Magnetic moments of Cs2Li3CrO4 (Ibam)

The starting structure is that of Rb2Li3GaO4 (Ibam), with Ga replaced by Cr, and Rb replaced by Cs.

VASP relaxed the atoms and the lattice in PBE+U, with PBE PAW potentials (Li_sv, O, Cr_pv, Cs_sv), a 520 eV cutoff, Gaussian smearing of 0.05 eV, U = 3.7 eV on Cr d and 5×5×5 k-points along the computed cell's own vectors. r2SCAN was run once at that geometry, with no U, from the same starting spins. Its potential for Cr has the 3p shell in the core. The spins are collinear and spin–orbit coupling is left out, so no moment has an orbital part. An atom's moment is the part within a sphere round it, so the atoms' moments needn't add up to the cell's. In a test, such moments on V to Ni lay typically 0.2 to 0.4 μB from measured ordered moments. In a test, a search of spin orders like the one below ended with antiparallel spins for three in four known antiferromagnets, and with parallel ones for seven in eight ferromagnets.

Computing times, on virtual CPUs of a shared server
Method | k-points | Work | Runs | Total CPU time
PBE+U (VASP) | 5×5×5 | 1 cell of 20 atoms, relaxed | 4 | 2.1 h
r2SCAN (VASP) | 5×5×5 | 1 cell of 20 atoms, fixed geometry | 1 | 85 min
A total includes any relaxation, mostly from another method's geometry, and further runs for band edges, spin states, other properties or references, whose cells and meshes can differ.

The PBE+U formation energy is against the pure elements, each relaxed by the same method but with no U on Cr. It includes the fitted corrections of Wang et al. (2021) that the Materials Project uses: −0.687 eV for each O and −1.999 eV for each Cr. In a test on known compounds, such values lay typically 0.05 eV per atom from measured enthalpies, and over 0.18 in one case of ten. It doesn't show whether the crystal is stable against other compounds.

The crystal is orthorhombic, Ibam (No. 72), with a = 5.090 Å, b = 10.436 Å, c = 11.837 Å. These and the sites are of the conventional cell, and the computed one has 20 atoms.

Element | Site | Position | Spin moment in PBE+U (μB) | Spin moment in r2SCAN (μB)
Li | 8g | 0, 0.2417, 1/4 | 0.00 | 0.00
Li | 4a | 0, 0, 1/4 | 0.00 | 0.00
O | 16k | 0.2671, 0.1226, 0.3192 | 0.00 | 0.02
Cr | 4b | 0, 1/2, 1/4 | 2.84 | 2.74
Cs | 8j | 0.2347, 0.1287, 0 | 0.00 | 0.01

Net spin moment of the 20-atom cell: PBE+U gives 6.00 μB, r2SCAN gives 6.00 μB
Formation energy: PBE+U gives −1.911 eV/atom
Volume: PBE+U gives 15.72 Å³ per atom

In PBE+U the state given has parallel spins, and a gap at the computed k-points. Its spins started with sizes of 4 μB on Cr. The crystal was first relaxed from a start with parallel spins, and one other pattern of signs was then tried at that geometry. The first state is the one given. The other had antiparallel spins that cancel, and lay within 1 meV per atom of Cr of it, above or below. So small a difference leaves the true order open. The relaxation kept the symmetry of the atoms and their starting spins. Any distortions of under 0.02 Å were then averaged out.